Relaxed structures: Fe

One point defect at a time was put into pure Fe: Fe vacancy; H interstitial. The perfect cell has 27 atoms. Its lattice was held, and the atoms relaxed.

A neutral Fe vacancy in Fe (Fm-3m), 27-atom cell, spin-polarized, relaxed in PBEsol (VASP) (doubtful):
{"group": "Fm-3m", "cell": {"a": 10.21}, "sites": [["Fe", "24e", 0, 0, 0.3316], ["Fe", "32f", 0.1668, 0.1668, 0.3332], ["Fe", "48h", 0, 0.1677, 0.1677]]}

A neutral H interstitial in Fe (Fm-3m), 27-atom cell, spin-polarized, relaxed in PBEsol (VASP):
{"group": "Fm-3m", "cell": {"a": 10.21}, "sites": [["Fe", "4a", 0, 0, 0], ["Fe", "24e", 0, 0, 0.3289], ["Fe", "32f", 0.1671, 0.1671, 0.3329], ["Fe", "48h", 0, 0.1667, 0.1667], ["H", "4b", 0, 0, 0.5]]}
